Computed properties of AuIn2Sn2 (I4/mmm)

This crystal was derived from CuIn2Sn2 (Immm; itself made from In by substitution) by replacing Cu by Au.

Method
The geometry is from PBEsol (VASP, 500 eV cutoff) under symmetry constraints. Values from the machine-learned potential PET-OMAD-S follow a separate relaxation.

Computing times, on virtual CPUs of a shared server
Method | k-points | One run
PBEsol (VASP) | 11×11×11 | 2.5 min on 2 CPUs
rSCAN (VASP) | 11×11×11 | 3.6 min on 8 CPUs
PET-OMAD-S | n/a | under 1 s on 1 CPU
One run is the wall time to compute the 5-atom cell from scratch, at fixed geometry with those k-points, plus any analysis of its bands, orbitals and charges, which differs between methods.

The density of states is a broadened average over interpolated bands, and can be 20% or more from the value at the Fermi level itself.

Structure
The crystal is tetragonal (I4/mmm). Its primitive cell in POSCAR format:
AuIn2Sn2
1.0
-3.2924 0 0
0 3.2924 0
1.6462 -1.6462 -11.0623
Au In Sn
1 2 2
Direct
0.5 0.5 0
0.3038 0.3038 0.6077
0.6962 0.6962 0.3923
0.0848 0.0848 0.1697
0.9152 0.9152 0.8303

Properties
Property | PBEsol | PET-OMAD-S
Formation energy (eV/atom) | −0.048 | −0.052
Volume per atom (Å³) | 23.98 | 23.89
Bulk modulus (GPa) | n/a | 54
Density of states at E_F (states/eV per atom) | 0.42 | n/a
Highest phonon at Γ (cm⁻¹) | n/a | 116

It has no band gap in PBEsol. Local-orbital optB88-vdW in the program SIESTA disagrees on the volume per atom, giving 26.38 Å³.

Stability
At 0 K, local-orbital optB88-vdW in the program SIESTA finds no imaginary vibration at the zone centre, though PET-OMAD-S finds a vibration that is very soft or unstable.